Relaxed structures: BaPbSr2Hf4O12

Biaxial strain was applied to BaPbSr2Hf4O12 in the (001) plane. Positive strain is tensile. The atoms and the rest of the lattice relaxed, so that the only stress is the imposed one.

BaPbSr2Hf4O12 (I4/mmm), unstable to distortion according to a learned potential, relaxed in r2SCAN (VASP):
{"group": "I4/mmm", "cell": {"a": 5.83, "c": 16.497}, "sites": [["Ba", "2a", 0, 0, 0], ["Hf", "8g", 0, 0.5, 0.1261], ["O", "4c", 0, 0.5, 0], ["O", "4d", 0, 0.5, 0.25], ["O", "16m", 0.2496, 0.2496, 0.3721], ["Pb", "2b", 0, 0, 0.5], ["Sr", "4e", 0, 0, 0.252]]}

BaPbSr2Hf4O12 (I4/mmm), unstable to distortion according to a learned potential, relaxed in PBE (VASP):
{"group": "I4/mmm", "cell": {"a": 5.876, "c": 16.626}, "sites": [["Ba", "2a", 0, 0, 0], ["Hf", "8g", 0, 0.5, 0.1261], ["O", "4c", 0, 0.5, 0], ["O", "4d", 0, 0.5, 0.25], ["O", "16m", 0.2499, 0.2499, 0.372], ["Pb", "2b", 0, 0, 0.5], ["Sr", "4e", 0, 0, 0.2522]]}

BaPbSr2Hf4O12 (I4/mmm), -0.5% biaxial strain in the (001) plane, relaxed in r2SCAN (VASP):
{"group": "I4/mmm", "cell": {"a": 5.801, "c": 16.537}, "sites": [["Ba", "2a", 0, 0, 0], ["Hf", "8g", 0, 0.5, 0.1261], ["O", "4c", 0, 0.5, 0], ["O", "4d", 0, 0.5, 0.25], ["O", "16m", 0.2497, 0.2497, 0.372], ["Pb", "2b", 0, 0, 0.5], ["Sr", "4e", 0, 0, 0.2518]]}

BaPbSr2Hf4O12 (I4/mmm), -0.5% biaxial strain in the (001) plane, relaxed in PBE (VASP):
{"group": "I4/mmm", "cell": {"a": 5.846, "c": 16.668}, "sites": [["Ba", "2a", 0, 0, 0], ["Hf", "8g", 0, 0.5, 0.1261], ["O", "4c", 0, 0.5, 0], ["O", "4d", 0, 0.5, 0.25], ["O", "16m", 0.2499, 0.2499, 0.372], ["Pb", "2b", 0, 0, 0.5], ["Sr", "4e", 0, 0, 0.252]]}

BaPbSr2Hf4O12 (I4/mmm), +0.5% biaxial strain in the (001) plane, relaxed in r2SCAN (VASP):
{"group": "I4/mmm", "cell": {"a": 5.86, "c": 16.457}, "sites": [["Ba", "2a", 0, 0, 0], ["Hf", "8g", 0, 0.5, 0.126], ["O", "4c", 0, 0.5, 0], ["O", "4d", 0, 0.5, 0.25], ["O", "16m", 0.2495, 0.2495, 0.3721], ["Pb", "2b", 0, 0, 0.5], ["Sr", "4e", 0, 0, 0.2522]]}

BaPbSr2Hf4O12 (I4/mmm), +0.5% biaxial strain in the (001) plane, relaxed in PBE (VASP):
{"group": "I4/mmm", "cell": {"a": 5.905, "c": 16.586}, "sites": [["Ba", "2a", 0, 0, 0], ["Hf", "8g", 0, 0.5, 0.126], ["O", "4c", 0, 0.5, 0], ["O", "4d", 0, 0.5, 0.25], ["O", "16m", 0.2498, 0.2498, 0.3721], ["Pb", "2b", 0, 0, 0.5], ["Sr", "4e", 0, 0, 0.2525]]}

BaPbSr2Hf4O12 (I4/mmm), +1% biaxial strain in the (001) plane, relaxed in r2SCAN (VASP):
{"group": "I4/mmm", "cell": {"a": 5.889, "c": 16.418}, "sites": [["Ba", "2a", 0, 0, 0], ["Hf", "8g", 0, 0.5, 0.126], ["O", "4c", 0, 0.5, 0], ["O", "4d", 0, 0.5, 0.25], ["O", "16m", 0.2495, 0.2495, 0.3722], ["Pb", "2b", 0, 0, 0.5], ["Sr", "4e", 0, 0, 0.2524]]}

BaPbSr2Hf4O12 (I4/mmm), +1% biaxial strain in the (001) plane, relaxed in PBE (VASP):
{"group": "I4/mmm", "cell": {"a": 5.934, "c": 16.548}, "sites": [["Ba", "2a", 0, 0, 0], ["Hf", "8g", 0, 0.5, 0.126], ["O", "4c", 0, 0.5, 0], ["O", "4d", 0, 0.5, 0.25], ["O", "16m", 0.2497, 0.2497, 0.3722], ["Pb", "2b", 0, 0, 0.5], ["Sr", "4e", 0, 0, 0.2527]]}

BaPbSr2Hf4O12 (I4/mmm), +1% biaxial strain in the (001) plane, other dimensions held, relaxed in r2SCAN (VASP):
{"group": "I4/mmm", "cell": {"a": 5.889, "c": 16.497}, "sites": [["Ba", "2a", 0, 0, 0], ["Hf", "8g", 0, 0.5, 0.126], ["O", "4c", 0, 0.5, 0], ["O", "4d", 0, 0.5, 0.25], ["O", "16m", 0.2495, 0.2495, 0.3722], ["Pb", "2b", 0, 0, 0.5], ["Sr", "4e", 0, 0, 0.2525]]}

BaPbSr2Hf4O12 (I4/mmm), +1% biaxial strain in the (001) plane, other dimensions held, relaxed in PBE (VASP):
{"group": "I4/mmm", "cell": {"a": 5.934, "c": 16.625}, "sites": [["Ba", "2a", 0, 0, 0], ["Hf", "8g", 0, 0.5, 0.126], ["O", "4c", 0, 0.5, 0], ["O", "4d", 0, 0.5, 0.25], ["O", "16m", 0.2497, 0.2497, 0.3722], ["Pb", "2b", 0, 0, 0.5], ["Sr", "4e", 0, 0, 0.2528]]}
